Relaxed structures: Al5Sb3Te3

Biaxial strain was applied to Al5Sb3Te3 in the (001) plane. Positive strain is tensile. Indices refer to the conventional cell of the ordered crystal (Pmm2). The atoms and the rest of the lattice relaxed, so that the only stress is the imposed one.

Al5Sb3Te3 (Pmm2), relaxed in PBEsol (Quantum ESPRESSO):
{"group": "Pmm2", "cell": {"a": 4.272, "b": 12.808, "c": 6.093}, "sites": [["Al", "1a", 0, 0, 0.9995], ["Al", "2g", 0, 0.3429, 0.0133], ["Al", "2h", 0.5, 0.171, 0.5029], ["Sb", "1c", 0.5, 0, 0.256], ["Sb", "2g", 0, 0.1732, 0.7597], ["Te", "1b", 0, 0.5, 0.7525], ["Te", "2h", 0.5, 0.3494, 0.2833]]}

Al5Sb3Te3 (Pmm2), +0.5% biaxial strain in the (001) plane, relaxed in HSE06 (VASP):
{"group": "Pmm2", "cell": {"a": 4.312, "b": 12.938, "c": 6.135}, "sites": [["Al", "1a", 0, 0, 0.0006], ["Al", "2g", 0, 0.3407, 0.0129], ["Al", "2h", 0.5, 0.1689, 0.504], ["Sb", "1c", 0.5, 0, 0.2552], ["Sb", "2g", 0, 0.172, 0.7586], ["Te", "1b", 0, 0.5, 0.7656], ["Te", "2h", 0.5, 0.3427, 0.2769]]}

Al5Sb3Te3 (Pmm2), +0.5% biaxial strain in the (001) plane, relaxed in PBEsol (Quantum ESPRESSO):
{"group": "Pmm2", "cell": {"a": 4.294, "b": 12.872, "c": 6.065}, "sites": [["Al", "1a", 0, 0, 0.9995], ["Al", "2g", 0, 0.3428, 0.0132], ["Al", "2h", 0.5, 0.1708, 0.5029], ["Sb", "1c", 0.5, 0, 0.2558], ["Sb", "2g", 0, 0.1731, 0.7596], ["Te", "1b", 0, 0.5, 0.7528], ["Te", "2h", 0.5, 0.3487, 0.2834]]}

Al5Sb3Te3 (Pmm2), +0.5% biaxial strain in the (001) plane, relaxed in r2SCAN (VASP):
{"group": "Pmm2", "cell": {"a": 4.324, "b": 12.975, "c": 6.139}, "sites": [["Al", "1a", 0, 0, 0.0009], ["Al", "2g", 0, 0.3408, 0.0125], ["Al", "2h", 0.5, 0.1689, 0.5041], ["Sb", "1c", 0.5, 0, 0.2555], ["Sb", "2g", 0, 0.172, 0.7587], ["Te", "1b", 0, 0.5, 0.765], ["Te", "2h", 0.5, 0.3428, 0.2771]]}

Al5Sb3Te3 (Pmm2), +1% biaxial strain in the (001) plane, relaxed in HSE06 (VASP):
{"group": "Pmm2", "cell": {"a": 4.334, "b": 13.002, "c": 6.107}, "sites": [["Al", "1a", 0, 0, 0.0006], ["Al", "2g", 0, 0.3406, 0.0128], ["Al", "2h", 0.5, 0.1686, 0.504], ["Sb", "1c", 0.5, 0, 0.255], ["Sb", "2g", 0, 0.1719, 0.7585], ["Te", "1b", 0, 0.5, 0.7662], ["Te", "2h", 0.5, 0.3419, 0.2769]]}

Al5Sb3Te3 (Pmm2), +1% biaxial strain in the (001) plane, relaxed in PBEsol (Quantum ESPRESSO):
{"group": "Pmm2", "cell": {"a": 4.315, "b": 12.936, "c": 6.036}, "sites": [["Al", "1a", 0, 0, 0.9995], ["Al", "2g", 0, 0.3426, 0.0132], ["Al", "2h", 0.5, 0.1705, 0.5029], ["Sb", "1c", 0.5, 0, 0.2557], ["Sb", "2g", 0, 0.173, 0.7595], ["Te", "1b", 0, 0.5, 0.7531], ["Te", "2h", 0.5, 0.348, 0.2834]]}

Al5Sb3Te3 (Pmm2), +1% biaxial strain in the (001) plane, relaxed in r2SCAN (VASP):
{"group": "Pmm2", "cell": {"a": 4.346, "b": 13.04, "c": 6.111}, "sites": [["Al", "1a", 0, 0, 0.0009], ["Al", "2g", 0, 0.3407, 0.0125], ["Al", "2h", 0.5, 0.1687, 0.5041], ["Sb", "1c", 0.5, 0, 0.2553], ["Sb", "2g", 0, 0.1719, 0.7586], ["Te", "1b", 0, 0.5, 0.7656], ["Te", "2h", 0.5, 0.342, 0.2771]]}

Al5Sb3Te3 (Pmm2), +1.5% biaxial strain in the (001) plane, relaxed in HSE06 (VASP):
{"group": "Pmm2", "cell": {"a": 4.355, "b": 13.066, "c": 6.082}, "sites": [["Al", "1a", 0, 0, 0.0007], ["Al", "2g", 0, 0.3404, 0.0127], ["Al", "2h", 0.5, 0.1683, 0.5041], ["Sb", "1c", 0.5, 0, 0.2549], ["Sb", "2g", 0, 0.1717, 0.7584], ["Te", "1b", 0, 0.5, 0.7669], ["Te", "2h", 0.5, 0.3411, 0.2767]]}

Al5Sb3Te3 (Pmm2), +1.5% biaxial strain in the (001) plane, relaxed in PBEsol (Quantum ESPRESSO):
{"group": "Pmm2", "cell": {"a": 4.336, "b": 13.0, "c": 6.007}, "sites": [["Al", "1a", 0, 0, 0.9995], ["Al", "2g", 0, 0.3425, 0.0131], ["Al", "2h", 0.5, 0.1703, 0.5029], ["Sb", "1c", 0.5, 0, 0.2555], ["Sb", "2g", 0, 0.1729, 0.7594], ["Te", "1b", 0, 0.5, 0.7535], ["Te", "2h", 0.5, 0.3473, 0.2835]]}

Al5Sb3Te3 (Pmm2), +1.5% biaxial strain in the (001) plane, relaxed in r2SCAN (VASP):
{"group": "Pmm2", "cell": {"a": 4.367, "b": 13.104, "c": 6.083}, "sites": [["Al", "1a", 0, 0, 0.0009], ["Al", "2g", 0, 0.3406, 0.0124], ["Al", "2h", 0.5, 0.1684, 0.5041], ["Sb", "1c", 0.5, 0, 0.2552], ["Sb", "2g", 0, 0.1718, 0.7585], ["Te", "1b", 0, 0.5, 0.7661], ["Te", "2h", 0.5, 0.3413, 0.277]]}

Al5Sb3Te3 (Pmm2), +1.5% biaxial strain in the (001) plane, other dimensions held, relaxed in HSE06 (VASP):
{"group": "Pmm2", "cell": {"a": 4.355, "b": 13.066, "c": 6.162}, "sites": [["Al", "1a", 0, 0, 0.0008], ["Al", "2g", 0, 0.3395, 0.0128], ["Al", "2h", 0.5, 0.1677, 0.5042], ["Sb", "1c", 0.5, 0, 0.2544], ["Sb", "2g", 0, 0.1714, 0.7577], ["Te", "1b", 0, 0.5, 0.7723], ["Te", "2h", 0.5, 0.3396, 0.2748]]}

Al5Sb3Te3 (Pmm2), +1.5% biaxial strain in the (001) plane, other dimensions held, relaxed in PBEsol (Quantum ESPRESSO):
{"group": "Pmm2", "cell": {"a": 4.336, "b": 13.0, "c": 6.093}, "sites": [["Al", "1a", 0, 0, 0], ["Al", "2g", 0, 0.3414, 0.013], ["Al", "2h", 0.5, 0.1696, 0.5032], ["Sb", "1c", 0.5, 0, 0.2552], ["Sb", "2g", 0, 0.1724, 0.7586], ["Te", "1b", 0, 0.5, 0.7594], ["Te", "2h", 0.5, 0.3456, 0.281]]}

Al5Sb3Te3 (Pmm2), +1.5% biaxial strain in the (001) plane, other dimensions held, relaxed in r2SCAN (VASP):
{"group": "Pmm2", "cell": {"a": 4.367, "b": 13.104, "c": 6.166}, "sites": [["Al", "1a", 0, 0, 0.001], ["Al", "2g", 0, 0.3397, 0.0125], ["Al", "2h", 0.5, 0.1678, 0.5043], ["Sb", "1c", 0.5, 0, 0.2547], ["Sb", "2g", 0, 0.1714, 0.7578], ["Te", "1b", 0, 0.5, 0.7713], ["Te", "2h", 0.5, 0.3399, 0.2751]]}
